Ca3MgSe4 (Pm-3m)

Ca3MgSe4 was derived from SnSe (Fm-3m) by replacing Sn by Mg, then replacing 75% of the Mg by Ca in an ordered pattern.

We optimised the atoms and lattice with plane-wave r2SCAN in VASP, keeping the symmetry. For comparison we relaxed it with PBEsol (VASP) and the machine-learned potential SevenNet-0.

Computing times, on virtual CPUs of a shared AMD EPYC server
Method | k-points | One run
r2SCAN (VASP) | 4×4×4 | not given
r2SCAN (GPAW) | 4×4×4 | 9.7 min on 2 CPUs
PBEsol (VASP) | 4×4×4 | not given
SevenNet-0 | n/a | under 1 s on 1 CPU
One run is the wall time to compute the 8-atom cell from scratch, at fixed geometry with those k-points, plus any analysis of its bands, orbitals and charges, which differs between methods.

The crystal is cubic, Pm-3m (No. 221), with a = 5.845 Å. Its sites are Se 1b (1/2, 1/2, 1/2), 3d (0, 0, 1/2); Mg 1a (0, 0, 0); Ca 3c (0, 1/2, 1/2). Ca has 6 Se at 2.92 Å; Mg has 6 Se at 2.92 Å.

Property | r2SCAN | PBEsol | SevenNet-0
Band gap (eV) | 1.80 | 1.16 | n/a
Formation energy (eV/atom) | −2.058 | −1.810 | −1.794
Volume per atom (Å³) | 24.96 | 24.23 | 25.14
Bulk modulus (GPa) | 54 | 54 | 50
Harmonic-mean electron mass (m_e) | 0.212 | 0.170 | n/a
Harmonic-mean hole mass (m_e) | 0.39 | 0.33 | n/a
Shear modulus (GPa) | 37 | 36 | 26
Debye temperature from elasticity (K) | 351 | 342 | 298

In r2SCAN the gap is direct in this ordered cell; the valence edge is mainly Se p; the conduction edge is mainly Mg s and Se s.

At 0 K, PBEsol finds no imaginary vibration at the zone centre, though SevenNet-0 finds it unstable, with imaginary vibration at the zone centre (down to 30i cm⁻¹). Its r2SCAN energy of mixing from MgSe and CaSe in the Fm-3m structure is +48 meV/atom.